Crystal record: RbMgInCl6 (P312)

This crystal was modelled from RbMgBiCl6 (P312) by replacing Bi by In.

We optimised the atoms and lattice with plane-wave r2SCAN in our DFT code, keeping the symmetry. We then ran the hybrid HSE06 (VASP) on the result. For comparison we relaxed it with PBEsol (our DFT code).

Computing times, on virtual CPUs of a shared AMD EPYC server
Method | k-points | One run
r2SCAN (our DFT code) | 5×5×4 | 45 s on 1 CPU
PBEsol (our DFT code) | 5×5×4 | 29 s on 1 CPU
r2SCAN+rVV10 (our DFT code) | 5×5×4 | 26 s on 1 CPU
TASK (VASP) | 5×5×4 | not given
HSE06 (VASP) | 3×3×2 | not given
DD-PBE0 (VASP) | 3×3×2 | not given
HSE06+BSE (VASP) | 4×4×4 | not given
One run is the wall time to compute the 9-atom cell from scratch, at fixed geometry with those k-points, plus any analysis of its bands, orbitals and charges, which differs between methods. One run of DD-PBE0 (VASP) leaves out the run for its permittivity. The time of a method with +BSE in its name includes its semilocal bands and screening, but not the run whose gap it borrows.

The crystal is trigonal (P312). Its primitive cell in JSON:
{"lattice_angstrom": [[6.5389, 0.0, 0.0], [-3.2694, 5.6628, 0.0], [0.0, 0.0, 7.3706]], "species": ["Mg", "Cl", "Cl", "Cl", "Cl", "Cl", "Cl", "Rb", "In"], "fractional": [[0.6667, 0.3333, 0.5], [0.3702, 0.0024, 0.3048], [0.9976, 0.3678, 0.3048], [0.6322, 0.6298, 0.3048], [0.9976, 0.6298, 0.6952], [0.6322, 0.0024, 0.6952], [0.3702, 0.3678, 0.6952], [0.0, 0.0, 0.0], [0.3333, 0.6667, 0.5]]}

Property | Method and value
Band gap (eV) | r2SCAN gives 4.51, HSE06 gives 5.31, PBEsol gives 3.85
Formation energy (eV/atom) | r2SCAN gives −1.878, PBEsol gives −1.653
Volume per atom (Å³) | r2SCAN gives 30.32, PBEsol gives 29.80
Mean static permittivity | r2SCAN gives 5.6, PBEsol gives 6.0

In r2SCAN the gap is nearly direct; the valence edge is mainly Cl p; the conduction edge is mainly In s and Cl p. The hybrid DD-PBE0 in the program VASP disagrees on the band gap, giving 7.31 eV. Local-orbital optB88-vdW in the program SIESTA has no result, as it relaxes the parent to another structure. Local-orbital rev-vdW-DF2 in the program CP2K has no result, as it failed a test of convergence. Excitons were added by the Bethe-Salpeter equation (HSE06+BSE, in VASP), on PBEsol bands moved rigidly to the gap of HSE06. In tests, such excitons' binding energies lay up to 35% above those of published calculations. The ions are held still. In a polar crystal their screening weakens the real binding, at times severalfold if it is well under 1 eV. The equation's k-mesh and limited bands can put its refractive index 5% off, or 10% near the absorption edge. HSE06's gap is often 1 to 3 eV too narrow in a wide-gap crystal, and about 1 eV in a thin film, which puts the excitons too low by as much, and an index up to 15% too high. In HSE06+BSE, the lowest direct exciton's binding energy is 1.60 eV, the lowest bright exciton's energy is 3.99 eV and the mean refractive index at 589 nm is 1.79. The binding energy counts from the smallest direct gap, and that exciton is dark or weak.

At 0 K, r2SCAN finds no imaginary vibration at the zone centre.